Relaxed structures: TaNiCu

Films of TaNiCu with (11-20) faces were cut to different thicknesses. Each has the bulk's composition, and bare surfaces. The in-plane lattice was held at the bulk's, and all atoms relaxed.

TaNiCu (P-6m2), relaxed in PBEsol (VASP):
{"group": "P-6m2", "cell": {"a": 4.138, "c": 2.625}, "sites": [["Cu", "1d", "1/3", "2/3", 0.5], ["Ni", "1b", 0, 0, 0.5], ["Ta", "1e", "2/3", "1/3", 0]]}

The (11-20) surface of TaNiCu (P-6m2), 4.1 Å film, relaxed in r2SCAN (VASP):
6
Lattice="2.6321 0 0 0 7.2088 0 0 0 15.0697" pbc="T T F"
Cu 1.316 5.864 6.11
Ni 1.316 1.348 6.317
Ta 0 3.601 7.052
Ta 0 7.205 8.018
Ni 1.316 4.953 8.753
Cu 1.316 2.26 8.96

The (11-20) surface of TaNiCu (P-6m2), 4.1 Å film, relaxed in PBEsol (VASP):
6
Lattice="2.6254 0 0 0 7.1676 0 0 0 15.0697" pbc="T T F"
Cu 1.313 5.818 6.117
Ni 1.313 1.358 6.32
Ta 0 3.576 7.067
Ta 0 7.16 8.003
Ni 1.313 4.942 8.75
Cu 1.313 2.234 8.953

The (11-20) surface of TaNiCu (P-6m2), 6.2 Å film, relaxed in r2SCAN (VASP):
9
Lattice="2.6321 0 0 0 7.2088 0 0 0 17.1393" pbc="T T F"
Cu 1.316 5.991 6.373
Ni 1.316 1.235 6.504
Ta 0 3.589 6.644
Cu 1.316 2.372 8.57
Ni 1.316 4.848 8.57
Ta 0 7.196 8.57
Ta 0 3.589 10.495
Ni 1.316 1.235 10.635
Cu 1.316 5.991 10.766

The (11-20) surface of TaNiCu (P-6m2), 6.2 Å film, relaxed in PBEsol (VASP):
9
Lattice="2.6254 0 0 0 7.1676 0 0 0 17.1393" pbc="T T F"
Cu 1.313 5.954 6.388
Ni 1.313 1.229 6.515
Ta 0 3.565 6.654
Cu 1.313 2.363 8.57
Ni 1.313 4.821 8.57
Ta 0 7.157 8.57
Ta 0 3.565 10.485
Ni 1.313 1.229 10.625
Cu 1.313 5.954 10.751

The (11-20) surface of TaNiCu (P-6m2), 8.3 Å film, relaxed in r2SCAN (VASP):
12
Lattice="2.6321 0 0 0 7.2088 0 0 0 19.209" pbc="T T F"
Cu 1.316 5.986 6.355
Ni 1.316 1.244 6.53
Ta 0 3.584 6.651
Ni 1.316 4.81 8.544
Ta 0 7.204 8.505
Cu 1.316 2.403 8.635
Cu 1.316 6.008 10.574
Ni 1.316 1.205 10.665
Ta 0 3.6 10.704
Ta 0 7.188 12.558
Ni 1.316 4.848 12.679
Cu 1.316 2.382 12.854

The (11-20) surface of TaNiCu (P-6m2), 8.3 Å film, relaxed in PBEsol (VASP):
12
Lattice="2.6254 0 0 0 7.1676 0 0 0 19.209" pbc="T T F"
Cu 1.313 5.95 6.369
Ni 1.313 1.24 6.542
Ta 0 3.56 6.673
Ni 1.313 4.783 8.548
Ta 0 7.163 8.505
Cu 1.313 2.39 8.644
Cu 1.313 5.974 10.565
Ni 1.313 1.199 10.661
Ta 0 3.579 10.704
Ta 0 7.144 12.536
Ni 1.313 4.824 12.667
Cu 1.313 2.366 12.84

The (11-20) surface of TaNiCu (P-6m2), 10.3 Å film, relaxed in r2SCAN (VASP):
15
Lattice="2.6321 0 0 0 7.2088 0 0 0 21.2786" pbc="T T F"
Cu 1.316 5.993 6.358
Ni 1.316 1.242 6.525
Ta 0 3.598 6.628
Ni 1.316 4.816 8.548
Ta 0 7.191 8.529
Cu 1.316 2.396 8.607
Ni 1.316 1.179 10.639
Ta 0 3.616 10.639
Cu 1.316 6.01 10.639
Cu 1.316 2.396 12.672
Ni 1.316 4.816 12.73
Ta 0 7.191 12.75
Ta 0 3.598 14.65
Ni 1.316 1.242 14.754
Cu 1.316 5.993 14.92

The (11-20) surface of TaNiCu (P-6m2), 10.3 Å film, relaxed in PBEsol (VASP):
15
Lattice="2.6254 0 0 0 7.1676 0 0 0 21.2786" pbc="T T F"
Cu 1.313 5.956 6.38
Ni 1.313 1.238 6.541
Ta 0 3.573 6.653
Ta 0 7.152 8.538
Cu 1.313 2.383 8.619
Ni 1.313 4.79 8.557
Ni 1.313 1.172 10.639
Ta 0 3.595 10.639
Cu 1.313 5.974 10.639
Cu 1.313 2.383 12.66
Ni 1.313 4.79 12.721
Ta 0 7.152 12.741
Ta 0 3.573 14.625
Ni 1.313 1.238 14.738
Cu 1.313 5.956 14.899
